Relaxed structures: La4Ti3O12

In La4Ti3O12, one Ti atom in 6 (site 2 of 2) was replaced by Ag, Cd or Sn. All runs used one cell of 38 atoms, in which the atoms and the lattice relaxed.

Ag substituting for Ti (site 2 of 2) in La4Ti3O12 (R-3), 1 in 6, spin-polarized, relaxed in HSE06:
38
Lattice="-5.5546 0.0015 -0.0223 2.7787 -4.8532 -0.0256 0.0688 3.3666 17.5933" pbc="T T T"
Ti -2.713 -4.815 0.01
O -3.166 -2.999 0.949
O -1.324 -0.9 1.032
La -0.002 -3.125 1.243
O -4.172 -0.259 1.365
Ti -2.787 -1.528 2.383
O -1.557 -2.668 3.155
O 1.202 -2.069 3.25
O -2.357 0.082 3.254
La 0.03 0.063 3.557
La 0.032 -3.193 5.208
O -3.967 -0.424 5.549
O 2.431 -3.21 5.575
O -1.145 -1.116 5.571
Ti -2.756 -1.571 6.354
La 0.023 0.041 7.557
O -2.425 0.075 7.633
O -1.552 -2.669 7.703
O 1.224 -2.081 7.683
Ti -2.759 1.639 8.742
O -3.953 0.504 9.815
O -1.188 1.092 9.791
O -0.307 -1.668 9.88
La -2.76 -1.61 9.923
Ti 0.014 0.021 11.141
O -1.582 -0.45 11.944
O 0.367 1.66 11.907
O 1.219 -1.107 11.99
La -2.771 1.635 12.163
La -2.796 -1.563 13.929
O -0.485 -1.972 14.217
O -3.804 0.681 14.234
O -1.151 1.267 14.386
Ag 0.154 0.09 15.257
O 1.503 -1.07 16.206
La -2.606 1.714 16.353
O -1.31 -0.343 16.613
O 0.592 1.893 16.788

Ag substituting for Ti (site 2 of 2) in La4Ti3O12 (R-3), 1 in 6, spin-polarized, relaxed in PBEsol:
38
Lattice="-5.5431 -0.0062 -0.0029 2.7661 -4.8287 -0.0135 0.0127 3.2754 17.3366" pbc="T T T"
Ti -2.758 -4.815 0.027
O -3.151 -3.088 0.988
O -1.265 -0.989 1.07
La -0.018 -3.162 1.213
O -4.088 -0.373 1.232
Ti -2.789 -1.573 2.381
O -1.557 -2.728 3.149
O 1.163 -2.091 3.193
O -2.383 0.057 3.21
La 0.007 0.024 3.504
La 0.001 -3.21 5.185
O 2.397 -3.238 5.467
O -1.156 -1.123 5.474
O -3.994 -0.445 5.467
Ti -2.771 -1.601 6.274
O -2.434 0.024 7.547
La 0.005 0.013 7.466
O -1.565 -2.697 7.576
O 1.204 -2.106 7.556
Ti -2.766 1.613 8.646
O -0.329 -1.633 9.727
O -3.972 0.499 9.708
O -1.2 1.091 9.689
La -2.771 -1.614 9.832
Ti 0.005 0.006 11.021
O 1.226 -1.138 11.827
O -1.601 -0.481 11.812
O -5.172 1.642 11.801
La -2.767 1.615 12.071
La -2.772 -1.603 13.814
O -0.456 -1.872 14.074
O -3.812 0.556 14.089
O -1.266 1.234 14.136
Ag 0.045 0.014 15.011
O 1.327 -1.113 16.108
La -2.727 1.645 16.106
O -1.486 -0.432 16.31
O 0.441 1.765 16.388

Ag substituting for Ti (site 2 of 2) in La4Ti3O12 (R-3), 1 in 6, spin-polarized, relaxed in r2SCAN:
38
Lattice="-5.575 -0.005 -0.0059 2.7832 -4.8599 -0.0138 0.0212 3.3017 17.5151" pbc="T T T"
Ti -2.765 -4.846 0.028
O -3.162 -3.095 0.99
O -1.264 -0.98 1.079
La -0.009 -3.181 1.219
O -4.114 -0.368 1.238
Ti -2.8 -1.581 2.399
O -1.569 -2.733 3.171
O 1.185 -2.1 3.219
O -2.398 0.05 3.234
La 0.01 0.025 3.543
La 0.005 -3.23 5.235
O 2.42 -3.248 5.531
O -1.17 -1.131 5.537
O -4.006 -0.458 5.53
Ti -2.783 -1.611 6.341
La 0.009 0.011 7.547
O 1.217 -2.127 7.639
O -2.449 0.027 7.627
O -1.562 -2.713 7.654
Ti -2.779 1.622 8.733
O -0.322 -1.649 9.821
O -3.991 0.509 9.801
O -1.212 1.095 9.785
La -2.784 -1.624 9.925
Ti 0.007 0.005 11.129
O 1.228 -1.136 11.94
O -1.597 -0.484 11.924
O -5.204 1.643 11.907
La -2.78 1.623 12.192
La -2.789 -1.609 13.955
O -0.451 -1.873 14.222
O -3.845 0.564 14.233
O -1.254 1.236 14.285
Ag 0.054 0.021 15.176
O 1.34 -1.103 16.284
La -2.732 1.662 16.276
O -1.48 -0.424 16.479
O 0.449 1.807 16.558

Cd substituting for Ti (site 2 of 2) in La4Ti3O12 (R-3), 1 in 6, spin-polarized, relaxed in HSE06:
38
Lattice="-5.5942 0 0 2.7971 -4.8447 0 0 3.2298 17.541" pbc="T T T"
Ti 0 0 0.003
O -3.166 -3.224 1.162
O -1.219 -1.13 1.162
O -4.006 -0.491 1.162
La 0 -3.23 1.254
Ti -2.797 -1.615 2.435
O -1.583 -2.781 3.254
O 1.18 -2.083 3.254
O -2.394 0.02 3.254
La 0 0 3.492
La 0 -3.23 5.194
O 2.403 -3.244 5.585
O -1.189 -1.141 5.585
O -4.011 -0.459 5.585
Ti -2.797 -1.615 6.363
La 0 0 7.532
O -1.566 -2.726 7.7
O 1.22 -2.125 7.7
O -2.451 0.006 7.7
Ti 0 -3.23 8.714
O -0.345 -1.635 9.845
O -4.006 0.518 9.845
O -1.243 1.116 9.845
La -2.797 -1.615 9.932
Ti 0 0 11.13
O 1.228 -1.114 11.961
O -1.579 -0.507 11.961
O -5.244 1.621 11.961
La -2.797 1.615 12.076
La -2.797 -1.615 13.925
O -0.473 -1.962 14.211
O -3.658 0.571 14.211
O -1.463 1.391 14.211
Cd 0 0 15.156
O 1.263 -1.202 16.54
O -1.673 -0.492 16.54
La -2.797 1.615 16.525
O 0.41 1.695 16.54

Cd substituting for Ti (site 2 of 2) in La4Ti3O12 (R-3), 1 in 6, spin-polarized, relaxed in PBEsol:
38
Lattice="-5.5812 0 0 2.7906 -4.8334 0 0 3.2223 17.3051" pbc="T T T"
Ti 0 0 0.017
O -3.148 -3.225 1.132
O -1.214 -1.114 1.132
O -4.009 -0.495 1.132
La 0 -3.222 1.211
Ti -2.791 -1.611 2.402
O -1.563 -2.776 3.207
O 1.168 -2.092 3.207
O -2.396 0.034 3.207
La 0 0 3.46
La 0 -3.222 5.153
O 2.399 -3.253 5.485
O -1.173 -1.129 5.485
O -4.017 -0.451 5.485
Ti -2.791 -1.611 6.269
La 0 0 7.444
O -1.567 -2.718 7.58
O 1.22 -2.117 7.58
O -2.444 0.002 7.58
Ti 0 -3.222 8.615
O -0.348 -1.621 9.717
O -4.003 0.509 9.717
O -1.23 1.112 9.717
La -2.791 -1.611 9.819
Ti 0 0 11.004
O 1.229 -1.134 11.824
O -1.596 -0.497 11.824
O -5.213 1.631 11.824
La -2.791 1.611 11.987
La -2.791 -1.611 13.791
O -0.486 -1.914 14.064
O -3.68 0.536 14.064
O -1.415 1.378 14.064
Cd 0 0 14.896
La -2.791 1.611 16.189
O 1.251 -1.179 16.286
O -1.647 -0.494 16.286
O 0.396 1.673 16.286

Cd substituting for Ti (site 2 of 2) in La4Ti3O12 (R-3), 1 in 6, spin-polarized, relaxed in r2SCAN:
38
Lattice="-5.6112 0 0 2.8056 -4.8595 0 0 3.2397 17.4967" pbc="T T T"
Ti 0 0 0.014
O -3.163 -3.242 1.141
O -1.222 -1.118 1.141
O -4.032 -0.499 1.141
La 0 -3.24 1.229
Ti -2.806 -1.62 2.424
O -1.578 -2.782 3.237
O 1.186 -2.102 3.237
O -2.413 0.024 3.237
La 0 0 3.496
La 0 -3.24 5.207
O 2.418 -3.261 5.555
O -1.191 -1.135 5.555
O -4.033 -0.464 5.555
Ti -2.806 -1.62 6.344
La 0 0 7.53
O -1.569 -2.729 7.669
O 1.227 -2.137 7.669
O -2.464 0.006 7.669
Ti 0 -3.24 8.707
O -0.343 -1.635 9.822
O -4.024 0.521 9.822
O -1.244 1.114 9.822
La -2.806 -1.62 9.92
Ti 0 0 11.12
O 1.232 -1.128 11.945
O -1.593 -0.503 11.945
O -5.25 1.631 11.945
La -2.806 1.62 12.102
La -2.806 -1.62 13.937
O -0.468 -1.916 14.217
O -3.718 0.553 14.217
O -1.426 1.363 14.217
Cd 0 0 15.093
La -2.806 1.62 16.398
O 1.267 -1.186 16.47
O -1.661 -0.504 16.47
O 0.394 1.69 16.47

Sn substituting for Ti (site 2 of 2) in La4Ti3O12 (R-3), 1 in 6, relaxed in HSE06:
38
Lattice="-5.5835 0 0 2.7918 -4.8355 0 0 3.2237 17.4715" pbc="T T T"
Ti 0 0 0.064
O -3.138 -3.243 1.104
O -1.206 -1.096 1.104
O -4.031 -0.497 1.104
La 0 -3.224 1.26
Ti -2.792 -1.612 2.411
O -1.577 -2.761 3.208
O 1.189 -2.089 3.208
O -2.404 0.015 3.208
La 0 0 3.562
La 0 -3.224 5.265
O 2.4 -3.241 5.538
O -1.185 -1.136 5.538
O -4.007 -0.458 5.538
Ti -2.792 -1.612 6.351
La 0 0 7.538
O -1.558 -2.723 7.633
O 1.212 -2.125 7.633
O -2.447 0.013 7.633
Ti 0 -3.224 8.731
O -0.346 -1.618 9.773
O -4.01 0.51 9.773
O -1.228 1.108 9.773
La -2.792 -1.612 9.921
Ti 0 0 11.09
O 1.213 -1.143 11.894
O -1.596 -0.479 11.894
O -5.2 1.622 11.894
La -2.792 1.612 12.272
La -2.792 -1.612 13.892
O -0.461 -1.73 14.249
O -3.855 0.466 14.249
O -1.267 1.264 14.249
Sn 0 0 15.136
La -2.792 1.612 16.248
O 1.228 -1.126 16.429
O -1.589 -0.501 16.429
O 0.361 1.627 16.429

Sn substituting for Ti (site 2 of 2) in La4Ti3O12 (R-3), 1 in 6, relaxed in PBEsol:
38
Lattice="-5.5722 0 0 2.7861 -4.8257 0 0 3.2171 17.3206" pbc="T T T"
Ti 0 0 0.061
O -3.132 -3.229 1.107
O -1.21 -1.097 1.107
O -4.017 -0.499 1.107
La 0 -3.217 1.249
Ti -2.786 -1.609 2.401
O -1.56 -2.763 3.198
O 1.173 -2.093 3.198
O -2.4 0.031 3.198
La 0 0 3.519
La 0 -3.217 5.214
O 2.395 -3.25 5.478
O -1.169 -1.126 5.478
O -4.012 -0.45 5.478
Ti -2.786 -1.609 6.285
La 0 0 7.469
O -1.56 -2.715 7.563
O 1.215 -2.117 7.563
O -2.441 0.007 7.563
Ti 0 -3.217 8.652
O -0.346 -1.609 9.699
O -4.005 0.505 9.699
O -1.22 1.105 9.699
La -2.786 -1.609 9.835
Ti 0 0 11.003
O 1.223 -1.147 11.806
O -1.605 -0.486 11.806
O -5.19 1.633 11.806
La -2.786 1.609 12.138
La -2.786 -1.609 13.779
O -0.458 -1.75 14.111
O -3.828 0.478 14.111
O -1.286 1.272 14.111
Sn 0 0 14.976
La -2.786 1.609 16.116
O 1.225 -1.124 16.284
O -1.586 -0.499 16.284
O 0.361 1.623 16.284

Sn substituting for Ti (site 2 of 2) in La4Ti3O12 (R-3), 1 in 6, relaxed in r2SCAN:
38
Lattice="-5.6013 0 0 2.8007 -4.8509 0 0 3.2339 17.4984" pbc="T T T"
Ti 0 0 0.061
O -3.14 -3.251 1.108
O -1.216 -1.094 1.108
O -4.046 -0.506 1.108
La 0 -3.234 1.257
Ti -2.801 -1.617 2.419
O -1.573 -2.766 3.219
O 1.192 -2.106 3.219
O -2.42 0.021 3.219
La 0 0 3.559
La 0 -3.234 5.274
O 2.415 -3.257 5.54
O -1.188 -1.131 5.54
O -4.028 -0.463 5.54
Ti -2.801 -1.617 6.356
O -1.562 -2.725 7.643
O 1.221 -2.136 7.643
O -2.46 0.01 7.643
La 0 0 7.552
Ti 0 -3.234 8.746
O -0.34 -1.621 9.794
O -4.027 0.516 9.794
O -1.234 1.105 9.794
La -2.801 -1.617 9.933
Ti 0 0 11.114
O 1.225 -1.143 11.921
O -1.602 -0.49 11.921
O -5.224 1.633 11.921
La -2.801 1.617 12.28
La -2.801 -1.617 13.921
O -0.453 -1.739 14.266
O -3.869 0.477 14.266
O -1.279 1.262 14.266
Sn 0 0 15.151
La -2.801 1.617 16.277
O 1.235 -1.121 16.45
O -1.588 -0.509 16.45
O 0.354 1.63 16.45
